Relaxed structures: Pt7Ag5

Films of Pt7Ag5 with (100) faces were cut to different thicknesses. Each has the bulk's composition, and bare surfaces. The in-plane lattice was held at the bulk's, and all atoms relaxed.

Pt7Ag5 (P2/m), relaxed in PBEsol:
{"group": "P2/m", "cell": {"a": 6.26, "b": 3.963, "c": 7.921, "beta": 108.3}, "sites": [["Ag", "1c", 0, 0, 0.5], ["Ag", "2n", 0.0029, 0.5, 0.2508], ["Ag", "2n", 0.3329, 0.5, 0.5835], ["Pt", "1a", 0, 0, 0], ["Pt", "2m", 0.3355, 0, 0.8398], ["Pt", "2m", 0.34, 0, 0.329], ["Pt", "2n", 0.3335, 0.5, 0.0819]]}

The (100) surface of Pt7Ag5 (P2/m), 5.9 Å film, relaxed in r2SCAN:
12
Lattice="4.0047 0 0 0 7.9847 0 0 0 17.0432" pbc="T T F"
Ag 2.002 2.006 6.372
Pt 0 4.206 6.545
Pt 0 7.791 6.545
Pt 2.002 5.999 6.614
Ag 2.002 0.114 8.522
Ag 0 2.006 8.522
Ag 2.002 3.898 8.522
Pt 0 5.999 8.522
Pt 2.002 5.999 10.43
Pt 0 4.206 10.499
Pt 0 7.791 10.499
Ag 2.002 2.006 10.671

The (100) surface of Pt7Ag5 (P2/m), 5.9 Å film, relaxed in PBEsol:
12
Lattice="3.9627 0 0 0 7.9209 0 0 0 17.0432" pbc="T T F"
Ag 1.981 1.99 6.398
Pt 0 4.137 6.567
Pt 1.981 5.951 6.631
Pt 0 7.764 6.568
Ag 1.981 0.103 8.522
Ag 0 1.99 8.522
Ag 1.981 3.877 8.522
Pt 0 5.951 8.522
Pt 1.981 5.95 10.412
Pt 0 4.137 10.476
Pt 0 7.764 10.476
Ag 1.981 1.99 10.646

The (100) surface of Pt7Ag5 (P2/m), 11.9 Å film, relaxed in r2SCAN:
24
Lattice="4.0047 0 0 0 7.9847 0 0 0 22.9829" pbc="T T F"
Ag 2.002 1.987 6.298
Pt 0 4.218 6.517
Pt 0 7.752 6.548
Pt 2.002 5.987 6.625
Ag 0 2.005 8.353
Ag 2.002 0.057 8.497
Ag 2.002 3.936 8.482
Pt 0 5.979 8.62
Pt 0 0.001 10.529
Ag 2.002 2.002 10.471
Pt 0 4.021 10.537
Pt 2.002 5.997 10.512
Pt 0 5.99 12.446
Ag 2.002 0.024 12.512
Pt 0 2.025 12.454
Pt 2.002 4.014 12.471
Pt 0 4.031 14.363
Ag 2.002 1.97 14.485
Ag 2.002 6.075 14.501
Ag 0 0.021 14.63
Pt 0 2.259 16.435
Pt 2.002 4.023 16.358
Pt 0 5.793 16.466
Ag 2.002 0.039 16.684

The (100) surface of Pt7Ag5 (P2/m), 11.9 Å film, relaxed in PBEsol:
24
Lattice="3.9627 0 0 0 7.9209 0 0 0 22.9829" pbc="T T F"
Ag 1.981 1.973 6.354
Pt 0 4.158 6.557
Pt 0 7.723 6.583
Pt 1.981 5.945 6.653
Ag 0 1.991 8.394
Ag 1.981 0.054 8.518
Ag 1.981 3.912 8.504
Pt 0 5.935 8.619
Pt 0 0 10.529
Ag 1.981 1.988 10.482
Pt 0 3.989 10.538
Pt 1.981 5.949 10.514
Pt 0 5.942 12.445
Ag 1.981 0.022 12.501
Pt 0 2.01 12.454
Pt 1.981 3.982 12.469
Pt 0 3.996 14.363
Ag 1.981 1.955 14.464
Ag 1.981 6.019 14.479
Ag 0 0.019 14.589
Pt 1.981 3.986 16.33
Pt 0 2.208 16.4
Pt 0 5.773 16.426
Ag 1.981 0.036 16.629

The (100) surface of Pt7Ag5 (P2/m), 17.8 Å film, relaxed in r2SCAN:
36
Lattice="4.0047 0 0 0 7.9847 0 0 0 28.9226" pbc="T T F"
Ag 2.002 1.989 6.279
Pt 0 4.238 6.508
Pt 0 7.758 6.523
Pt 2.002 6.004 6.588
Ag 0 2.002 8.33
Ag 2.002 0.058 8.48
Ag 2.002 3.944 8.452
Pt 0 5.996 8.6
Ag 2.002 2.008 10.448
Pt 0 4.019 10.487
Pt 2.002 5.986 10.506
Pt 0 7.976 10.509
Pt 0 2.056 12.415
Pt 0 5.942 12.43
Ag 2.002 0.019 12.472
Pt 2.002 4.008 12.482
Ag 2.002 2.013 14.449
Ag 0 0.02 14.461
Pt 0 4.012 14.461
Ag 2.002 6.012 14.473
Pt 2.002 4.017 16.441
Ag 2.002 0.021 16.45
Pt 0 2.083 16.492
Pt 0 5.968 16.508
Pt 0 0.049 18.413
Pt 2.002 2.038 18.416
Pt 0 4.006 18.436
Ag 2.002 6.016 18.475
Pt 0 2.028 20.323
Ag 2.002 7.966 20.443
Ag 2.002 4.081 20.471
Ag 0 6.022 20.593
Pt 2.002 2.021 22.334
Pt 0 0.266 22.4
Pt 0 3.786 22.414
Ag 2.002 6.035 22.644

The (100) surface of Pt7Ag5 (P2/m), 17.8 Å film, relaxed in PBEsol:
36
Lattice="3.9627 0 0 0 7.9209 0 0 0 28.9226" pbc="T T F"
Ag 1.981 1.974 6.354
Pt 0 4.168 6.566
Pt 1.981 5.953 6.643
Pt 0 7.726 6.578
Ag 0 1.985 8.394
Ag 1.981 0.054 8.521
Ag 1.981 3.914 8.497
Pt 0 5.948 8.62
Ag 1.981 1.991 10.481
Pt 0 3.985 10.513
Pt 1.981 5.938 10.524
Pt 0 7.912 10.531
Pt 0 2.035 12.438
Pt 0 5.903 12.448
Ag 1.981 0.018 12.485
Pt 1.981 3.976 12.491
Ag 0 0.02 14.461
Ag 1.981 1.997 14.452
Pt 0 3.98 14.461
Ag 1.981 5.963 14.471
Ag 1.981 0.022 16.438
Pt 1.981 3.984 16.431
Pt 0 2.057 16.474
Pt 0 5.925 16.485
Pt 0 0.048 18.391
Pt 1.981 2.022 18.399
Pt 0 3.975 18.41
Ag 1.981 5.969 18.441
Pt 0 2.013 20.303
Ag 1.981 4.046 20.425
Ag 1.981 7.906 20.402
Ag 0 5.976 20.529
Pt 0 0.234 22.344
Pt 1.981 2.007 22.279
Pt 0 3.792 22.356
Ag 1.981 5.987 22.568
